Relaxed structures: Pt5Ni7

Films of Pt5Ni7 with (001) faces were cut to different thicknesses. Each has the bulk's composition, and bare surfaces. The in-plane lattice was held at the bulk's, and all atoms relaxed.

Pt5Ni7 (C2/m), spin-polarized, relaxed in r2SCAN:
{"group": "C2/m", "cell": {"a": 7.454, "b": 7.518, "c": 5.813, "beta": 109.1}, "sites": [["Ni", "2a", 0, 0, 0], ["Ni", "4i", 0.1548, 0, 0.6628], ["Ni", "8j", 0.0815, 0.246, 0.3388], ["Pt", "2b", 0, 0.5, 0], ["Pt", "4e", 0.25, 0.25, 0], ["Pt", "4i", 0.1786, 0.5, 0.6522]]}

The (001) surface of Pt5Ni7 (C2/m), 5.5 Å film, spin-polarized, relaxed in PBEsol:
12
Lattice="5.2374 0 0 -0.0535 5.2371 0 0 0 16.7966" pbc="T T F"
Pt 2.535 2.561 6.495
Ni 2.589 0.015 6.636
Ni -0.011 2.589 6.636
Ni 0.068 0.069 6.672
Ni 1.303 1.316 8.398
Pt 3.921 1.316 8.398
Pt 1.276 3.935 8.398
Pt 3.894 3.935 8.398
Ni 2.537 2.563 10.125
Ni 2.616 0.043 10.161
Ni 0.016 2.616 10.161
Pt 0.07 0.071 10.302

The (001) surface of Pt5Ni7 (C2/m), 5.5 Å film, spin-polarized, relaxed in r2SCAN:
12
Lattice="5.2933 0.0044 0 -0.0498 5.2931 0 0 0 16.7966" pbc="T T F"
Pt 2.52 2.546 6.497
Ni 2.622 0.006 6.597
Ni 0.098 0.1 6.625
Ni -0.021 2.622 6.597
Ni 1.318 1.331 8.398
Pt 3.964 1.333 8.398
Pt 1.293 3.978 8.398
Pt 3.939 3.98 8.398
Ni 2.656 0.04 10.199
Ni 2.537 2.563 10.172
Ni 0.013 2.657 10.199
Pt 0.115 0.116 10.299

The (001) surface of Pt5Ni7 (C2/m), 11.0 Å film, spin-polarized, relaxed in PBEsol:
24
Lattice="5.2374 0 0 -0.0535 5.2371 0 0 0 22.2796" pbc="T T F"
Pt 2.53 2.556 6.475
Ni 2.585 0.019 6.634
Ni -0.008 2.585 6.634
Ni 0.08 0.081 6.682
Pt 3.898 3.938 8.35
Ni 1.313 1.326 8.405
Pt 3.912 1.328 8.394
Pt 1.288 3.925 8.394
Ni 2.555 2.581 10.246
Ni 2.625 0.043 10.259
Pt 0.073 0.074 10.287
Ni 0.016 2.626 10.259
Ni 3.892 1.322 12.021
Ni 1.353 1.367 12.033
Ni 1.282 3.905 12.021
Pt 3.834 3.874 11.993
Pt 0.01 0.01 13.93
Pt 2.62 0.023 13.885
Pt -0.004 2.62 13.885
Ni 2.595 2.621 13.875
Ni 3.916 1.363 15.646
Ni 1.323 3.929 15.646
Ni 3.827 3.867 15.598
Pt 1.378 1.392 15.804

The (001) surface of Pt5Ni7 (C2/m), 11.0 Å film, spin-polarized, relaxed in r2SCAN (doubtful):
24
Lattice="5.2933 0.0044 0 -0.0498 5.2931 0 0 0 22.2796" pbc="T T F"
Pt 2.492 2.518 6.474
Ni 0.131 0.132 6.645
Ni 5.267 2.601 6.586
Ni 2.547 5.294 6.586
Pt 3.939 3.979 8.244
Pt 3.955 1.333 8.378
Pt 1.292 3.968 8.378
Ni 1.342 1.356 8.473
Ni 2.661 0.031 10.262
Pt 0.079 0.08 10.28
Ni 2.594 2.62 10.259
Ni 0.003 2.661 10.262
Ni 3.949 1.332 12.018
Ni 1.359 1.373 12.021
Pt 3.874 3.913 12
Ni 1.292 3.963 12.018
Ni 2.611 2.638 13.807
Pt 2.66 0.025 13.902
Pt -0.002 2.661 13.902
Pt 0.014 0.014 14.036
Ni 3.822 3.861 15.634
Ni 3.979 1.397 15.694
Ni 1.356 3.993 15.694
Pt 1.461 1.476 15.805

The (001) surface of Pt5Ni7 (C2/m), 16.4 Å film, spin-polarized, relaxed in PBEsol:
36
Lattice="5.2374 0 0 -0.0535 5.2371 0 0 0 27.7626" pbc="T T F"
Pt 2.531 2.557 6.477
Ni 2.583 0.019 6.64
Ni -0.007 2.583 6.64
Ni 0.078 0.079 6.684
Ni 1.313 1.326 8.405
Pt 3.911 1.328 8.398
Pt 1.288 3.924 8.398
Pt 3.897 3.937 8.359
Ni 2.549 2.575 10.248
Ni 2.62 0.047 10.261
Pt 0.075 0.075 10.287
Ni 0.02 2.621 10.261
Ni 3.892 1.322 12.017
Ni 1.357 1.371 12.038
Ni 1.282 3.905 12.017
Pt 3.83 3.869 11.983
Pt 0.013 0.013 13.881
Pt 2.632 0.013 13.881
Pt -0.014 2.632 13.881
Ni 2.605 2.632 13.881
Ni 3.928 1.358 15.745
Ni 1.318 3.942 15.745
Ni 3.854 3.893 15.724
Pt 1.381 1.395 15.779
Ni 5.191 2.643 17.501
Ni 2.662 2.689 17.515
Ni 2.59 5.217 17.501
Pt 5.136 5.189 17.475
Pt 1.314 1.327 19.404
Pt 3.923 1.339 19.365
Pt 1.299 3.936 19.365
Ni 3.898 3.938 19.357
Ni 2.681 0.008 21.123
Ni -0.02 2.681 21.123
Ni 5.132 5.185 21.078
Pt 2.679 2.707 21.285

The (001) surface of Pt5Ni7 (C2/m), 16.4 Å film, spin-polarized, relaxed in r2SCAN (doubtful):
36
Lattice="5.2933 0.0044 0 -0.0498 5.2931 0 0 0 27.7626" pbc="T T F"
Pt 2.486 2.512 6.47
Ni 0.118 0.12 6.635
Ni 5.258 2.591 6.582
Ni 2.538 5.285 6.582
Pt 3.93 3.971 8.241
Pt 3.947 1.322 8.37
Pt 1.282 3.96 8.37
Ni 1.327 1.341 8.469
Ni 2.584 2.61 10.242
Ni 2.648 0.027 10.251
Pt 0.072 0.073 10.284
Ni 0 2.649 10.251
Ni 3.927 1.331 12.017
Ni 1.374 1.388 12.023
Ni 1.291 3.941 12.017
Pt 3.856 3.896 11.979
Pt 0.013 0.014 13.881
Pt 2.66 0.016 13.881
Pt -0.011 2.66 13.881
Ni 2.635 2.662 13.881
Ni 3.98 1.384 15.746
Ni 3.897 3.937 15.74
Ni 1.343 3.994 15.746
Pt 1.414 1.428 15.784
Ni 2.672 0.004 17.512
Ni -0.023 2.672 17.512
Ni 2.687 2.714 17.52
Pt 5.198 5.251 17.479
Ni 3.943 3.984 19.294
Pt 3.988 1.364 19.393
Pt 1.323 4.002 19.393
Pt 1.34 1.354 19.521
Ni 5.152 5.205 21.128
Ni 2.733 0.04 21.18
Ni 0.012 2.733 21.18
Pt 2.784 2.813 21.293
